Relaxed structures: FeCoB2

A uniaxial stress strained FeCoB2 along [010]. Positive strain is tensile. Indices refer to the conventional cell of the ordered crystal (Pmn21). The atoms and the rest of the lattice relaxed, so that the only stress is the imposed one.

FeCoB2 (Pmn21), -3% uniaxial strain along [010], spin-polarized, relaxed in PBEsol (VASP):
{"group": "Pmn2_1", "cell": {"a": 3.025, "b": 5.059, "c": 3.951}, "sites": [["B", "2a", 0, 0.2204, 0.6232], ["B", "2a", 0, 0.7096, 0.8772], ["Co", "2a", 0, 0.5769, 0.3719], ["Fe", "2a", 0, 0.0718, 0.1277]]}

FeCoB2 (Pmn21), -1.5% uniaxial strain along [010], spin-polarized, relaxed in PBEsol (VASP):
{"group": "Pmn2_1", "cell": {"a": 3.005, "b": 5.137, "c": 3.938}, "sites": [["B", "2a", 0, 0.221, 0.6229], ["B", "2a", 0, 0.71, 0.8772], ["Co", "2a", 0, 0.5761, 0.3732], ["Fe", "2a", 0, 0.0708, 0.1267]]}

FeCoB2 (Pmn21), +1.5% uniaxial strain along [010], spin-polarized, relaxed in PBEsol (VASP):
{"group": "Pmn2_1", "cell": {"a": 2.966, "b": 5.293, "c": 3.91}, "sites": [["B", "2a", 0, 0.2218, 0.6228], ["B", "2a", 0, 0.7102, 0.8767], ["Co", "2a", 0, 0.575, 0.376], ["Fe", "2a", 0, 0.0689, 0.1245]]}

FeCoB2 (Pmn21), +3% uniaxial strain along [010], spin-polarized, relaxed in PBEsol (VASP):
{"group": "Pmn2_1", "cell": {"a": 2.947, "b": 5.372, "c": 3.898}, "sites": [["B", "2a", 0, 0.222, 0.6229], ["B", "2a", 0, 0.7102, 0.8762], ["Co", "2a", 0, 0.5749, 0.3773], ["Fe", "2a", 0, 0.0682, 0.1236]]}

FeCoB2 (Pmn21), +3% uniaxial strain along [010], other dimensions held, spin-polarized, relaxed in PBEsol (VASP):
{"group": "Pmn2_1", "cell": {"a": 2.985, "b": 5.372, "c": 3.924}, "sites": [["B", "2a", 0, 0.2224, 0.6222], ["B", "2a", 0, 0.7101, 0.8772], ["Co", "2a", 0, 0.5749, 0.3767], ["Fe", "2a", 0, 0.0682, 0.1239]]}
